Relaxed structures: Zn

In pure Zn, every Zn atom was replaced by Mg or Ag. Each began in the structure of Zn, and the atoms and the lattice relaxed within its symmetry.

Zn (P63/mmc), relaxed in rev-vdW-DF2 (VASP):
{"group": "P6_3/mmc", "cell": {"a": 2.643, "c": 4.892}, "sites": [["Zn", "2c", "1/3", "2/3", 0.25]]}

Zn (P63/mmc), relaxed in r2SCAN+rVV10 (VASP):
{"group": "P6_3/mmc", "cell": {"a": 2.614, "c": 4.801}, "sites": [["Zn", "2c", "1/3", "2/3", 0.25]]}

Zn (P63/mmc), relaxed in PBE (SIESTA):
{"group": "P6_3/mmc", "cell": {"a": 2.628, "c": 4.654}, "sites": [["Zn", "2c", "1/3", "2/3", 0.25]]}

Mg (P63/mmc), relaxed in rev-vdW-DF2 (VASP):
{"group": "P6_3/mmc", "cell": {"a": 3.182, "c": 5.163}, "sites": [["Mg", "2c", "1/3", "2/3", 0.25]]}

Mg (P63/mmc), relaxed in r2SCAN+rVV10 (VASP):
{"group": "P6_3/mmc", "cell": {"a": 3.17, "c": 5.134}, "sites": [["Mg", "2c", "1/3", "2/3", 0.25]]}

Ag (P63/mmc), relaxed in rev-vdW-DF2 (VASP):
{"group": "P6_3/mmc", "cell": {"a": 2.897, "c": 4.746}, "sites": [["Ag", "2c", "1/3", "2/3", 0.25]]}
